Relaxed structures: InGa5N5Sb

One point defect at a time was put into InGa5N5Sb: N vacancy (site 1 of 5); Ga vacancy (site 5 of 5). The perfect cell has 36 atoms. Its lattice was held, and the atoms relaxed.

InGa5N5Sb (P3m1), relaxed in r2SCAN+SOC:
{"group": "P3m1", "cell": {"a": 3.232, "c": 19.917}, "sites": [["Ga", "1a", 0, 0, 0.0946], ["Ga", "1a", 0, 0, 0.5514], ["Ga", "1a", 0, 0, 0.8342], ["Ga", "1c", "2/3", "1/3", 0.4203], ["Ga", "1c", "2/3", "1/3", 0.9638], ["In", "1c", "2/3", "1/3", 0.6933], ["N", "1a", 0, 0, 0.6476], ["N", "1a", 0, 0, 0.9317], ["N", "1c", "2/3", "1/3", 0.0612], ["N", "1c", "2/3", "1/3", 0.5198], ["N", "1c", "2/3", "1/3", 0.8022], ["Sb", "1a", 0, 0, 0.23]]}

A neutral N vacancy (site 1 of 5) in InGa5N5Sb (P3m1), 36-atom cell, relaxed in r2SCAN:
{"group": "P31m", "cell": {"a": 5.596, "c": 19.948}, "sites": [["Ga", "1a", 0, 0, 0.0337], ["Ga", "1a", 0, 0, 0.5804], ["Ga", "2b", "1/3", "2/3", 0.038], ["Ga", "2b", "1/3", "2/3", 0.5807], ["Ga", "3c", 0, 0.3314, 0.1666], ["Ga", "3c", 0, 0.3337, 0.4495], ["Ga", "3c", 0, 0.3424, 0.9041], ["In", "1a", 0, 0, 0.3081], ["In", "2b", "1/3", "2/3", 0.3072], ["N", "1a", 0, 0, 0.1981], ["N", "1a", 0, 0, 0.4797], ["N", "2b", "1/3", "2/3", 0.1968], ["N", "2b", "1/3", "2/3", 0.48], ["N", "2b", "1/3", "2/3", 0.941], ["N", "3c", 0, 0.3308, 0.0679], ["N", "3c", 0, 0.3342, 0.3523], ["Sb", "3c", 0, 0.3284, 0.7708]]}

A neutral N vacancy (site 1 of 5) in InGa5N5Sb (P3m1), 36-atom cell, relaxed in PBEsol:
{"group": "P31m", "cell": {"a": 5.59, "c": 19.474}, "sites": [["Ga", "1a", 0, 0, 0.0296], ["Ga", "1a", 0, 0, 0.5902], ["Ga", "2b", "1/3", "2/3", 0.034], ["Ga", "2b", "1/3", "2/3", 0.5906], ["Ga", "3c", 0, 0.3314, 0.166], ["Ga", "3c", 0, 0.3337, 0.4558], ["Ga", "3c", 0, 0.3388, 0.8969], ["In", "1a", 0, 0, 0.3107], ["In", "2b", "1/3", "2/3", 0.3098], ["N", "1a", 0, 0, 0.1985], ["N", "1a", 0, 0, 0.4869], ["N", "2b", "1/3", "2/3", 0.1972], ["N", "2b", "1/3", "2/3", 0.4873], ["N", "2b", "1/3", "2/3", 0.9346], ["N", "3c", 0, 0.3308, 0.0649], ["N", "3c", 0, 0.3342, 0.3563], ["Sb", "3c", 0, 0.3281, 0.7592]]}

A neutral Ga vacancy (site 5 of 5) in InGa5N5Sb (P3m1), 36-atom cell, relaxed in r2SCAN:
{"group": "P31m", "cell": {"a": 5.596, "c": 19.948}, "sites": [["Ga", "1a", 0, 0, 0.5811], ["Ga", "2b", "1/3", "2/3", 0.0544], ["Ga", "2b", "1/3", "2/3", 0.5817], ["Ga", "3c", 0, 0.316, 0.9526], ["Ga", "3c", 0, 0.325, 0.1667], ["Ga", "3c", 0, 0.3342, 0.4508], ["In", "1a", 0, 0, 0.3099], ["In", "2b", "1/3", "2/3", 0.3075], ["N", "1a", 0, 0, 0.2037], ["N", "1a", 0, 0, 0.4851], ["N", "1a", 0, 0, 0.9253], ["N", "2b", "1/3", "2/3", 0.2011], ["N", "2b", "1/3", "2/3", 0.4857], ["N", "2b", "1/3", "2/3", 0.9512], ["N", "3c", 0, 0.3354, 0.3567], ["N", "3c", 0, 0.3427, 0.0719], ["Sb", "3c", 0, 0.3322, 0.6849]]}

A neutral Ga vacancy (site 5 of 5) in InGa5N5Sb (P3m1), 36-atom cell, relaxed in PBEsol:
{"group": "P31m", "cell": {"a": 5.59, "c": 19.474}, "sites": [["Ga", "1a", 0, 0, 0.5882], ["Ga", "2b", "1/3", "2/3", 0.0492], ["Ga", "2b", "1/3", "2/3", 0.5892], ["Ga", "3c", 0, 0.3151, 0.9456], ["Ga", "3c", 0, 0.3245, 0.1641], ["Ga", "3c", 0, 0.3345, 0.4548], ["In", "1a", 0, 0, 0.3107], ["In", "2b", "1/3", "2/3", 0.3078], ["N", "1a", 0, 0, 0.202], ["N", "1a", 0, 0, 0.4894], ["N", "1a", 0, 0, 0.9156], ["N", "2b", "1/3", "2/3", 0.1987], ["N", "2b", "1/3", "2/3", 0.4904], ["N", "2b", "1/3", "2/3", 0.9434], ["N", "3c", 0, 0.3359, 0.3582], ["N", "3c", 0, 0.339, 0.0665], ["Sb", "3c", 0, 0.3316, 0.6959]]}

A neutral Ga vacancy (site 5 of 5) in InGa5N5Sb (P3m1), 36-atom cell, relaxed in r2SCAN+SOC:
{"group": "P31m", "cell": {"a": 5.598, "c": 19.917}, "sites": [["Ga", "1a", 0, 0, 0.4185], ["Ga", "2b", "1/3", "2/3", 0.4179], ["Ga", "2b", "1/3", "2/3", 0.9459], ["Ga", "3c", 0, 0.316, 0.0477], ["Ga", "3c", 0, 0.325, 0.8334], ["Ga", "3c", 0, 0.3342, 0.549], ["In", "1a", 0, 0, 0.6901], ["In", "2b", "1/3", "2/3", 0.6925], ["N", "1a", 0, 0, 0.0751], ["N", "1a", 0, 0, 0.5147], ["N", "1a", 0, 0, 0.7965], ["N", "2b", "1/3", "2/3", 0.0493], ["N", "2b", "1/3", "2/3", 0.5141], ["N", "2b", "1/3", "2/3", 0.799], ["N", "3c", 0, 0.3354, 0.6432], ["N", "3c", 0, 0.3429, 0.9283], ["Sb", "3c", 0, 0.3323, 0.3146]]}
